Trigonal SrZrPt2Zn2 from first principles

The starting structure is a calculated one from the Alexandria database (agm004752264).

Method
We optimised the atoms and lattice with plane-wave r2SCAN in our DFT code, keeping the symmetry. For comparison we relaxed it with the hybrid HSE06 (our DFT code).

Computing times, on virtual CPUs of a shared AMD EPYC server
Method | k-points | One run
r2SCAN (our DFT code) | 9×9×5 | 56 s on 1 CPU
r2SCAN+SOC (our DFT code) | 9×9×5 | 94 s on 1 CPU
HSE06 (our DFT code) | 7×7×4 | 43 s on 4 CPUs
One run is the wall time to compute the 6-atom cell from scratch, at fixed geometry with those k-points, plus any analysis of its bands, orbitals and charges, which differs between methods.

The plasma energy is the unscreened one, from the bands' slopes on the Fermi surface, which was sampled on a fine grid of its own, and not on the k-mesh. It is not the plasmon's energy, which is shifted by transitions between bands. Among metals that have been measured, Drude fits to optical data mostly come within 10% of such values for simple and noble metals. They are up to about 40% lower for transition metals and their compounds, and lower still for strongly correlated ones. The mean over directions is a root mean square, and can be far from the value in any one direction: here the values in the basal plane and along c differ by a factor of up to 2.2. Spin-orbit coupling can matter with Pt: in tests on metals with 5d elements, it lowered the plasma energy by 5% typically and 17% at most. The resistivity is only the part that phonons cause in a perfect, ordered crystal, by the Boltzmann equation with harmonic phonons and no thermal expansion. In tests, half of 74 compounds measured 1.1 to 2 times r2SCAN's value, or 1.2 to 2.1 times PBEsol's, in part from their defects. A quarter measured more, carbides often several times as much, and a few about a third less than was computed. Spin-orbit coupling is left out, and can matter with Pt: in tests with Ta, W, Re, Ir and Pt, leaving it out put the resistivity 4 to 36% low. The mean over directions is the inverse of the mean conductivity, and is near a polycrystal's value. HSE06 tends to make a metal's bands too wide and its moments too large, so a GGA is often nearer to measurement.

Structure
The crystal is trigonal (P-3m1). Its primitive cell in extended XYZ format, in Å:
6
Lattice="4.3872 0 0 -2.1936 3.7994 0 0 0 7.4553" pbc="T T T"
Zn 0 2.533 5.217
Zn 2.194 1.266 2.238
Sr 0 0 0
Zr 0 0 3.728
Pt 0 2.533 2.353
Pt 2.194 1.266 5.103

Properties
Formation energy (eV/atom): r2SCAN gives −0.802, HSE06 gives −0.788
Volume per atom (Å³): r2SCAN gives 20.71, HSE06 gives 20.95
Resistivity from phonons at 300 K (mean over directions), in μΩ cm: r2SCAN gives 37.3
Drude plasma energy (mean over directions), in eV: r2SCAN gives 4.62

It has no band gap in r2SCAN. It has none in HSE06 either. GAM in the program VASP disagrees on the formation energy, giving −0.410 eV/atom.

Stability
At 0 K, r2SCAN finds no imaginary vibration in a supercell of 192 atoms.